Relaxed structures: Ni3Se4

Biaxial strain was applied to Ni3Se4 in the (001) plane. Positive strain is tensile. The atoms and the rest of the lattice relaxed, so that the only stress is the imposed one.

Ni3Se4 (Fd-3m), relaxed in r2SCAN:
{"group": "Fd-3m", "origin": 2, "cell": {"a": 9.925}, "sites": [["Ni", "8b", 0.125, 0.125, 0.625], ["Ni", "16c", 0, 0, 0], ["Se", "32e", 0.0083, 0.0083, 0.2417]]}

Ni3Se4 (Fd-3m), relaxed in PBEsol:
{"group": "Fd-3m", "origin": 2, "cell": {"a": 9.834}, "sites": [["Ni", "8b", 0.125, 0.125, 0.625], ["Ni", "16c", 0, 0, 0], ["Se", "32e", 0.0086, 0.0086, 0.2414]]}

Ni3Se4 (Fd-3m), relaxed in HSE06:
{"group": "Fd-3m", "origin": 2, "cell": {"a": 9.871}, "sites": [["Ni", "8b", 0.125, 0.125, 0.625], ["Ni", "16c", 0, 0, 0], ["Se", "32e", 0.0091, 0.0091, 0.2409]]}

Ni3Se4 (Fd-3m), relaxed in HSE12s:
{"group": "Fd-3m", "origin": 2, "cell": {"a": 9.85}, "sites": [["Ni", "8b", 0.125, 0.125, 0.625], ["Ni", "16c", 0, 0, 0], ["Se", "32e", 0.0092, 0.0092, 0.2408]]}

Ni3Se4 (Fd-3m), +0.5% biaxial strain in the (001) plane, relaxed in r2SCAN:
{"group": "I4_1/amd", "origin": 2, "cell": {"a": 7.053, "c": 9.875}, "sites": [["Ni", "4a", 0, 0.25, 0.875], ["Ni", "8d", 0, 0, 0.5], ["Se", "16h", 0, 0.0177, 0.2574]]}

Ni3Se4 (Fd-3m), +0.5% biaxial strain in the (001) plane, relaxed in PBEsol:
{"group": "I4_1/amd", "origin": 2, "cell": {"a": 6.988, "c": 9.782}, "sites": [["Ni", "4a", 0, 0.25, 0.875], ["Ni", "8d", 0, 0, 0.5], ["Se", "16h", 0, 0.0183, 0.2575]]}

Ni3Se4 (Fd-3m), +0.5% biaxial strain in the (001) plane, relaxed in HSE06:
{"group": "I4_1/amd", "origin": 2, "cell": {"a": 7.015, "c": 9.821}, "sites": [["Ni", "4a", 0, 0.25, 0.875], ["Ni", "8d", 0, 0, 0.5], ["Se", "16h", 0, 0.0195, 0.258]]}

Ni3Se4 (Fd-3m), +1% biaxial strain in the (001) plane, relaxed in r2SCAN:
{"group": "I4_1/amd", "origin": 2, "cell": {"a": 7.088, "c": 9.826}, "sites": [["Ni", "4a", 0, 0.25, 0.875], ["Ni", "8d", 0, 0, 0.5], ["Se", "16h", 0, 0.0188, 0.2564]]}

Ni3Se4 (Fd-3m), +1% biaxial strain in the (001) plane, relaxed in PBEsol:
{"group": "I4_1/amd", "origin": 2, "cell": {"a": 7.023, "c": 9.73}, "sites": [["Ni", "4a", 0, 0.25, 0.875], ["Ni", "8d", 0, 0, 0.5], ["Se", "16h", 0, 0.0195, 0.2565]]}

Ni3Se4 (Fd-3m), +1% biaxial strain in the (001) plane, relaxed in HSE06:
{"group": "I4_1/amd", "origin": 2, "cell": {"a": 7.05, "c": 9.771}, "sites": [["Ni", "4a", 0, 0.25, 0.875], ["Ni", "8d", 0, 0, 0.5], ["Se", "16h", 0, 0.0208, 0.2569]]}

Ni3Se4 (Fd-3m), +1.5% biaxial strain in the (001) plane, relaxed in r2SCAN:
{"group": "I4_1/amd", "origin": 2, "cell": {"a": 7.123, "c": 9.776}, "sites": [["Ni", "4a", 0, 0.25, 0.875], ["Ni", "8d", 0, 0, 0.5], ["Se", "16h", 0, 0.0199, 0.2555]]}

Ni3Se4 (Fd-3m), +1.5% biaxial strain in the (001) plane, relaxed in PBEsol:
{"group": "I4_1/amd", "origin": 2, "cell": {"a": 7.058, "c": 9.678}, "sites": [["Ni", "4a", 0, 0.25, 0.875], ["Ni", "8d", 0, 0, 0.5], ["Se", "16h", 0, 0.0206, 0.2554]]}

Ni3Se4 (Fd-3m), +1.5% biaxial strain in the (001) plane, relaxed in HSE06:
{"group": "I4_1/amd", "origin": 2, "cell": {"a": 7.085, "c": 9.721}, "sites": [["Ni", "4a", 0, 0.25, 0.875], ["Ni", "8d", 0, 0, 0.5], ["Se", "16h", 0, 0.022, 0.2558]]}

Ni3Se4 (Fd-3m), +1.5% biaxial strain in the (001) plane, relaxed in HSE12s:
{"group": "I4_1/amd", "origin": 2, "cell": {"a": 7.069, "c": 9.699}, "sites": [["Ni", "4a", 0, 0.25, 0.875], ["Ni", "8d", 0, 0, 0.5], ["Se", "16h", 0, 0.0221, 0.2558]]}

Ni3Se4 (Fd-3m), +1.5% biaxial strain in the (001) plane, other dimensions held, relaxed in r2SCAN:
{"group": "I4_1/amd", "origin": 2, "cell": {"a": 7.123, "c": 9.925}, "sites": [["Ni", "4a", 0, 0.25, 0.875], ["Ni", "8d", 0, 0, 0.5], ["Se", "16h", 0, 0.0186, 0.2572]]}

Ni3Se4 (Fd-3m), +1.5% biaxial strain in the (001) plane, other dimensions held, relaxed in PBEsol:
{"group": "I4_1/amd", "origin": 2, "cell": {"a": 7.058, "c": 9.834}, "sites": [["Ni", "4a", 0, 0.25, 0.875], ["Ni", "8d", 0, 0, 0.5], ["Se", "16h", 0, 0.0193, 0.2574]]}

Ni3Se4 (Fd-3m), +1.5% biaxial strain in the (001) plane, other dimensions held, relaxed in HSE06:
{"group": "I4_1/amd", "origin": 2, "cell": {"a": 7.085, "c": 9.871}, "sites": [["Ni", "4a", 0, 0.25, 0.875], ["Ni", "8d", 0, 0, 0.5], ["Se", "16h", 0, 0.0206, 0.2578]]}
